Crystal record: RuNiGaAl (P4mm)

The starting structure is that of CoGa (Pm-3m), with Co replaced by equal parts of Ru and Ni and half of the Ga replaced by Al in one ordered arrangement.

How was it computed?
We optimised the atoms and lattice with plane-wave PBEsol in GPAW, keeping the symmetry. For comparison we relaxed it with the machine-learned potential PET-OMat-S.

Computing times, on virtual CPUs of a shared server
Method | k-points | One run
PBEsol (GPAW) | 12×12×6 | 94 s on 2 CPUs
PET-OMat-S | n/a | under 1 s on 1 CPU
One run is the wall time to compute the 4-atom cell from scratch, at fixed geometry with those k-points, plus any analysis of its bands, orbitals and charges, which differs between methods.

The density of states is a broadened average over interpolated bands, and can be 20% or more from the value at the Fermi level itself. The properties listed below are for a state with no moment on Ni. The Fermi velocity is from interpolated bands, which at times puts it 10 to 20% too low.

What does the calculation predict?
Property | Method and value
Formation energy (eV/atom) | PBEsol gives −0.542, PET-OMat-S gives −0.516
Volume per atom (Å³) | PBEsol gives 12.66, PET-OMat-S gives 13.02
Bulk modulus (GPa) | PET-OMat-S gives 169
Density of states at E_F (states/eV per atom) | PBEsol gives 0.35
Highest phonon at Γ (cm⁻¹) | PBEsol gives 349, PET-OMat-S gives 333
Mean Fermi velocity (10⁵ m/s) | PBEsol gives 5.3

It has no band gap in PBEsol, and the states at the Fermi level are mainly Ru d and Ni d.

What is known of its stability?
At 0 K, PBEsol finds no imaginary vibration at the zone centre.

Where are the atoms?
The crystal is tetragonal, P4mm (No. 99), with a = 2.989 Å, c = 5.670 Å. Its sites are Al 1b (1/2, 1/2, 0.751); Ni 1a (0, 0, 0.002); Ga 1b (1/2, 1/2, 0.246); Ru 1a (0, 0, 0.501).